Relaxed structures: GaAl3N4

Biaxial strain was applied to GaAl3N4 in the (001) plane. Positive strain is tensile. The atoms and the rest of the lattice relaxed, so that the only stress is the imposed one.

GaAl3N4 (P-4m2), relaxed in OFR2 (VASP):
{"group": "P-4m2", "cell": {"a": 3.121, "c": 8.797}, "sites": [["Al", "1a", 0, 0, 0], ["Al", "2f", 0.5, 0.5, 0.2463], ["Ga", "1d", 0, 0, 0.5], ["N", "2g", 0, 0.5, 0.368], ["N", "2g", 0, 0.5, 0.8767]]}

GaAl3N4 (P-4m2), relaxed in rSCAN (VASP):
{"group": "P-4m2", "cell": {"a": 3.112, "c": 8.779}, "sites": [["Al", "1a", 0, 0, 0], ["Al", "2f", 0.5, 0.5, 0.2459], ["Ga", "1d", 0, 0, 0.5], ["N", "2g", 0, 0.5, 0.3673], ["N", "2g", 0, 0.5, 0.8769]]}

GaAl3N4 (P-4m2), -1.2% biaxial strain in the (001) plane, relaxed in r2SCAN (VASP):
{"group": "P-4m2", "cell": {"a": 3.078, "c": 8.899}, "sites": [["Al", "1a", 0, 0, 0], ["Al", "2f", 0.5, 0.5, 0.2461], ["Ga", "1d", 0, 0, 0.5], ["N", "2g", 0, 0.5, 0.3675], ["N", "2g", 0, 0.5, 0.8769]]}

GaAl3N4 (P-4m2), -1.2% biaxial strain in the (001) plane, relaxed in PBEsol (Quantum ESPRESSO):
{"group": "P-4m2", "cell": {"a": 3.082, "c": 8.91}, "sites": [["Al", "1a", 0, 0, 0], ["Al", "2f", 0.5, 0.5, 0.2465], ["Ga", "1d", 0, 0, 0.5], ["N", "2g", 0, 0.5, 0.3683], ["N", "2g", 0, 0.5, 0.8767]]}

GaAl3N4 (P-4m2), -1.2% biaxial strain in the (001) plane, relaxed in OFR2 (VASP):
{"group": "P-4m2", "cell": {"a": 3.084, "c": 8.91}, "sites": [["Al", "1a", 0, 0, 0], ["Al", "2f", 0.5, 0.5, 0.2465], ["Ga", "1d", 0, 0, 0.5], ["N", "2g", 0, 0.5, 0.3683], ["N", "2g", 0, 0.5, 0.8767]]}

GaAl3N4 (P-4m2), -1.2% biaxial strain in the (001) plane, relaxed in rSCAN (VASP):
{"group": "P-4m2", "cell": {"a": 3.074, "c": 8.886}, "sites": [["Al", "1a", 0, 0, 0], ["Al", "2f", 0.5, 0.5, 0.2461], ["Ga", "1d", 0, 0, 0.5], ["N", "2g", 0, 0.5, 0.3675], ["N", "2g", 0, 0.5, 0.8769]]}

GaAl3N4 (P-4m2), -2.4% biaxial strain in the (001) plane, relaxed in r2SCAN (VASP):
{"group": "P-4m2", "cell": {"a": 3.04, "c": 9.005}, "sites": [["Al", "1a", 0, 0, 0], ["Al", "2f", 0.5, 0.5, 0.2462], ["Ga", "1d", 0, 0, 0.5], ["N", "2g", 0, 0.5, 0.3677], ["N", "2g", 0, 0.5, 0.8768]]}

GaAl3N4 (P-4m2), -2.4% biaxial strain in the (001) plane, relaxed in PBEsol (Quantum ESPRESSO):
{"group": "P-4m2", "cell": {"a": 3.045, "c": 9.019}, "sites": [["Al", "1a", 0, 0, 0], ["Al", "2f", 0.5, 0.5, 0.2466], ["Ga", "1d", 0, 0, 0.5], ["N", "2g", 0, 0.5, 0.3685], ["N", "2g", 0, 0.5, 0.8766]]}

GaAl3N4 (P-4m2), -2.4% biaxial strain in the (001) plane, relaxed in OFR2 (VASP):
{"group": "P-4m2", "cell": {"a": 3.047, "c": 9.018}, "sites": [["Al", "1a", 0, 0, 0], ["Al", "2f", 0.5, 0.5, 0.2466], ["Ga", "1d", 0, 0, 0.5], ["N", "2g", 0, 0.5, 0.3685], ["N", "2g", 0, 0.5, 0.8766]]}

GaAl3N4 (P-4m2), -2.4% biaxial strain in the (001) plane, relaxed in rSCAN (VASP):
{"group": "P-4m2", "cell": {"a": 3.037, "c": 8.99}, "sites": [["Al", "1a", 0, 0, 0], ["Al", "2f", 0.5, 0.5, 0.2462], ["Ga", "1d", 0, 0, 0.5], ["N", "2g", 0, 0.5, 0.3677], ["N", "2g", 0, 0.5, 0.8768]]}

GaAl3N4 (P-4m2), -3.6% biaxial strain in the (001) plane, relaxed in r2SCAN (VASP):
{"group": "P-4m2", "cell": {"a": 3.003, "c": 9.106}, "sites": [["Al", "1a", 0, 0, 0], ["Al", "2f", 0.5, 0.5, 0.2462], ["Ga", "1d", 0, 0, 0.5], ["N", "2g", 0, 0.5, 0.3678], ["N", "2g", 0, 0.5, 0.8768]]}

GaAl3N4 (P-4m2), -3.6% biaxial strain in the (001) plane, relaxed in PBEsol (Quantum ESPRESSO):
{"group": "P-4m2", "cell": {"a": 3.007, "c": 9.123}, "sites": [["Al", "1a", 0, 0, 0], ["Al", "2f", 0.5, 0.5, 0.2467], ["Ga", "1d", 0, 0, 0.5], ["N", "2g", 0, 0.5, 0.3687], ["N", "2g", 0, 0.5, 0.8766]]}

GaAl3N4 (P-4m2), -3.6% biaxial strain in the (001) plane, relaxed in OFR2 (VASP):
{"group": "P-4m2", "cell": {"a": 3.009, "c": 9.118}, "sites": [["Al", "1a", 0, 0, 0], ["Al", "2f", 0.5, 0.5, 0.2467], ["Ga", "1d", 0, 0, 0.5], ["N", "2g", 0, 0.5, 0.3686], ["N", "2g", 0, 0.5, 0.8766]]}

GaAl3N4 (P-4m2), -3.6% biaxial strain in the (001) plane, relaxed in rSCAN (VASP):
{"group": "P-4m2", "cell": {"a": 3.0, "c": 9.091}, "sites": [["Al", "1a", 0, 0, 0], ["Al", "2f", 0.5, 0.5, 0.2463], ["Ga", "1d", 0, 0, 0.5], ["N", "2g", 0, 0.5, 0.3679], ["N", "2g", 0, 0.5, 0.8768]]}

GaAl3N4 (P-4m2), -3.6% biaxial strain in the (001) plane, other dimensions held, relaxed in r2SCAN (VASP):
{"group": "P-4m2", "cell": {"a": 3.003, "c": 8.787}, "sites": [["Al", "1a", 0, 0, 0], ["Al", "2f", 0.5, 0.5, 0.246], ["Ga", "1d", 0, 0, 0.5], ["N", "2g", 0, 0.5, 0.3674], ["N", "2g", 0, 0.5, 0.8769]]}

GaAl3N4 (P-4m2), -3.6% biaxial strain in the (001) plane, other dimensions held, relaxed in PBEsol (Quantum ESPRESSO):
{"group": "P-4m2", "cell": {"a": 3.007, "c": 8.795}, "sites": [["Al", "1a", 0, 0, 0], ["Al", "2f", 0.5, 0.5, 0.2464], ["Ga", "1d", 0, 0, 0.5], ["N", "2g", 0, 0.5, 0.3683], ["N", "2g", 0, 0.5, 0.8767]]}

GaAl3N4 (P-4m2), -3.6% biaxial strain in the (001) plane, other dimensions held, relaxed in OFR2 (VASP):
{"group": "P-4m2", "cell": {"a": 3.009, "c": 8.797}, "sites": [["Al", "1a", 0, 0, 0], ["Al", "2f", 0.5, 0.5, 0.2464], ["Ga", "1d", 0, 0, 0.5], ["N", "2g", 0, 0.5, 0.3682], ["N", "2g", 0, 0.5, 0.8767]]}

GaAl3N4 (P-4m2), -3.6% biaxial strain in the (001) plane, other dimensions held, relaxed in rSCAN (VASP):
{"group": "P-4m2", "cell": {"a": 3.0, "c": 8.779}, "sites": [["Al", "1a", 0, 0, 0], ["Al", "2f", 0.5, 0.5, 0.2459], ["Ga", "1d", 0, 0, 0.5], ["N", "2g", 0, 0.5, 0.3675], ["N", "2g", 0, 0.5, 0.8769]]}
